Relaxed structures: In2AlP2As

One point defect at a time was put into In2AlP2As: Al vacancy (next to 1 As and 3 P); P vacancy (site 3 of 4). The perfect cell has 36 atoms. Its lattice was held, and the atoms relaxed.

In2AlP2As (Cm), relaxed in r2SCAN (VASP):
{"group": "Cm", "cell": {"a": 15.302, "b": 4.097, "c": 9.789, "beta": 105.7}, "sites": [["Al", "2a", 0.2232, 0, 0.4405], ["Al", "2a", 0.2746, 0, 0.0561], ["As", "2a", 0.4248, 0, 0.2264], ["As", "2a", 0.4874, 0, 0.8433], ["In", "2a", 0.0638, 0.5, 0.1172], ["In", "2a", 0.1169, 0.5, 0.7147], ["In", "2a", 0.3801, 0.5, 0.7796], ["In", "2a", 0.4405, 0.5, 0.3952], ["P", "2a", 0.1041, 0, 0.5563], ["P", "2a", 0.1653, 0, 0.1897], ["P", "2a", 0.2615, 0.5, 0.9208], ["P", "2a", 0.3078, 0.5, 0.5103]]}

In2AlP2As (Cm), relaxed in PBEsol (VASP):
{"group": "Cm", "cell": {"a": 15.244, "b": 4.09, "c": 9.761, "beta": 105.7}, "sites": [["Al", "2a", 0.2235, 0, 0.4407], ["Al", "2a", 0.2745, 0, 0.0552], ["As", "2a", 0.4251, 0, 0.2268], ["As", "2a", 0.4875, 0, 0.8435], ["In", "2a", 0.064, 0.5, 0.1174], ["In", "2a", 0.1168, 0.5, 0.7141], ["In", "2a", 0.38, 0.5, 0.7798], ["In", "2a", 0.4404, 0.5, 0.3956], ["P", "2a", 0.1038, 0, 0.5564], ["P", "2a", 0.165, 0, 0.1894], ["P", "2a", 0.2612, 0.5, 0.9201], ["P", "2a", 0.3081, 0.5, 0.511]]}

A neutral Al vacancy (next to 1 As and 3 P) in In2AlP2As (Cm), 36-atom cell, spin-polarized, relaxed in r2SCAN (VASP):
35
Lattice="-2.6497 0 9.4238 -7.6511 -6.1461 -0.001 7.6511 -6.1461 0.001" pbc="T T T"
Al -3.526 -6.094 0.624
Al 4.126 -4.15 0.625
As 4.168 -8.195 0.667
In 0.674 -10.312 1.113
In 0.674 -6.077 1.113
In 0.553 -2.049 1.408
P 2.01 -8.195 1.746
P -5.559 -6.139 1.854
P 2.092 -4.104 1.855
As -1.697 -10.481 2.252
As -1.697 -5.909 2.252
In -1.91 -8.195 3.666
In 5.851 -6.661 3.713
In -1.8 -3.582 3.711
Al 2.302 -8.195 4.16
Al -5.299 -6.122 4.209
Al 2.352 -4.122 4.21
P -4.206 -8.195 4.822
P 3.46 -6.199 4.814
P -4.191 -4.045 4.812
P 0.145 -8.195 5.2
P -7.424 -6.197 5.318
P 0.227 -4.046 5.319
In -0.14 -10.241 6.69
In -0.14 -6.149 6.69
In -0.014 -2.049 6.902
In -3.854 -8.195 7.366
In 3.799 -6.233 7.356
In -3.853 -4.011 7.355
As -2.429 -10.276 7.958
As -2.429 -6.114 7.958
As -2.362 -2.049 8.158
P 1.541 -6.202 8.665
P -6.11 -4.041 8.664
P -5.966 -8.195 8.817

A neutral Al vacancy (next to 1 As and 3 P) in In2AlP2As (Cm), 36-atom cell, spin-polarized, relaxed in PBEsol (VASP):
35
Lattice="-2.6413 0 9.3969 -7.622 -6.1346 0.0003 7.622 -6.1346 -0.0003" pbc="T T T"
Al -3.528 -6.088 0.604
Al 4.094 -4.136 0.604
As 4.155 -8.18 0.669
In 0.676 -10.285 1.106
In 0.676 -6.074 1.106
In 0.497 -2.045 1.472
P 1.999 -8.18 1.741
P -5.56 -6.135 1.851
P 2.062 -4.089 1.85
As -1.693 -10.445 2.237
As -1.693 -5.914 2.237
In -1.894 -8.18 3.666
In 5.858 -6.62 3.672
In -1.764 -3.605 3.672
Al 2.306 -8.18 4.137
Al -5.261 -6.105 4.199
Al 2.361 -4.12 4.199
P -4.181 -8.18 4.812
P 3.482 -6.195 4.79
P -4.14 -4.03 4.79
P 0.155 -8.18 5.189
P -7.391 -6.193 5.306
P 0.231 -4.032 5.306
In -0.138 -10.223 6.669
In -0.138 -6.136 6.669
In -0.045 -2.045 6.892
In -3.848 -8.18 7.345
In 3.772 -6.219 7.338
In -3.85 -4.005 7.339
As -2.423 -10.257 7.932
As -2.423 -6.102 7.932
As -2.382 -2.045 8.188
P 1.529 -6.175 8.638
P -6.093 -4.049 8.638
P -5.956 -8.18 8.782

A neutral P vacancy (site 3 of 4) in In2AlP2As (Cm), 36-atom cell, relaxed in r2SCAN (VASP):
35
Lattice="-2.6497 0 9.4238 -7.6511 -6.1461 -0.001 7.6511 -6.1461 0.001" pbc="T T T"
Al 4.09 -8.195 0.508
Al -3.633 -6.137 0.533
Al 4.018 -4.106 0.534
In 0.61 -10.254 1.08
In 0.61 -6.136 1.08
In 0.656 -2.049 1.1
P 2.009 -8.195 1.733
P -5.662 -6.132 1.79
P 1.989 -4.112 1.791
As -1.779 -10.164 2.175
As -1.779 -6.226 2.175
As -1.758 -2.049 2.181
In 5.772 -6.09 3.729
In -1.879 -4.153 3.728
Al 2.765 -8.195 3.923
In -1.897 -8.195 3.988
Al -5.462 -6.145 4.152
Al 2.189 -4.099 4.153
P -4.384 -8.195 4.836
P 3.386 -6.12 4.822
P -4.265 -4.124 4.821
P -7.535 -5.996 5.326
P 0.116 -4.247 5.327
In -0.128 -9.818 6.609
In -0.128 -6.572 6.609
In -0.106 -2.049 6.711
In -3.988 -8.195 7.385
In 3.752 -6.138 7.38
In -3.9 -4.105 7.379
As -2.428 -10.206 7.909
As -2.428 -6.184 7.909
As -2.429 -2.049 7.94
P 1.533 -6.161 8.648
P -6.118 -4.083 8.647
P -6.156 -8.195 8.707

A neutral P vacancy (site 3 of 4) in In2AlP2As (Cm), 36-atom cell, relaxed in PBEsol (VASP):
35
Lattice="-2.6413 0 9.3969 -7.622 -6.1346 0.0003 7.622 -6.1346 -0.0003" pbc="T T T"
Al 4.066 -8.18 0.489
Al -3.618 -6.122 0.526
Al 4.004 -4.102 0.525
In 0.608 -10.236 1.079
In 0.608 -6.123 1.079
In 0.653 -2.045 1.102
P 1.992 -8.18 1.721
P -5.643 -6.121 1.784
P 1.978 -4.103 1.784
As -1.77 -10.13 2.183
As -1.77 -6.229 2.183
As -1.759 -2.045 2.175
In 5.743 -6.079 3.719
In -1.879 -4.145 3.719
Al 2.757 -8.18 3.914
In -1.865 -8.18 4.016
Al -5.436 -6.139 4.143
Al 2.186 -4.086 4.143
P -4.351 -8.18 4.837
P 3.375 -6.1 4.819
P -4.247 -4.124 4.819
P -7.511 -5.989 5.313
P 0.11 -4.236 5.312
In -0.128 -9.798 6.559
In -0.128 -6.561 6.559
In -0.106 -2.045 6.685
In -3.977 -8.18 7.379
In 3.735 -6.125 7.363
In -3.887 -4.1 7.364
As -2.411 -10.185 7.885
As -2.411 -6.174 7.885
As -2.42 -2.045 7.92
P 1.511 -6.149 8.6
P -6.111 -4.076 8.601
P -6.141 -8.18 8.681
